Crystal record: InGa2Se2 (R3m)

InGa2Se2 was built from In3Te2 (R-3m) by replacing 66.7% of the In by Ga in an ordered pattern, then replacing Te by Se.

How was it computed?
The geometry is from PBEsol (420 eV cutoff) under symmetry constraints. Values from the hybrid HSE06, the machine-learned potential PET-OMat-S and r2SCAN follow a separate relaxation.

Computing times, on virtual CPUs of a shared AMD EPYC server
Method | k-points | One run
PBEsol | 11×11×5 | 1.7 min on 1 CPU
r2SCAN | 11×11×5 | 90 s on 1 CPU
HSE06 | 9×9×4 | 2.8 min on 4 CPUs
PET-OMat-S | n/a | under 1 s on 1 CPU
One run is the wall time to compute the 5-atom cell from scratch, at fixed geometry with those k-points, plus any analysis of its bands, orbitals and charges, which differs between methods.

PBEsol: This metal's shear constants change too much with the k-mesh or smearing to give. HSE06 tends to make a metal's bands too wide and its moments too large, so a GGA is often nearer to measurement. The density of states is a broadened average over interpolated bands, and can be 20% or more from the value at the Fermi level itself.

What does the calculation predict?
Property | PBEsol | HSE06 | PET-OMat-S | r2SCAN
Formation energy (eV/atom) | −0.333 | −0.353 | −0.340 | −0.366
Volume per atom (Å³) | 22.20 | 23.52 | 24.06 | 23.05
Bulk modulus (GPa) | 45 | n/a | 40 | 38
Density of states at E_F (states/eV per atom) | 0.30 | 0.19 | n/a | 0.27
Highest phonon at Γ (cm⁻¹) | 167 | 188 | 158 | 174

It has no band gap in PBEsol, and the states at the Fermi level are mainly Se p and Ga s. It has none in HSE06 either.

What is known of its stability?
At 0 K, PBEsol finds no imaginary vibration at the zone centre.

Where are the atoms?
The crystal is trigonal (R3m). Its primitive cell in fractional coordinates:
a, b, c = 3.898, 3.898, 8.73 Å; α, β, γ = 102.9°, 102.9°, 60°
Ga 0.0002 0.0002 0.0007
Ga 0.7918 0.7918 0.3753
In 0.2012 0.2012 0.6036
Se 0.6031 0.6031 0.8092
Se 0.4037 0.4037 0.2111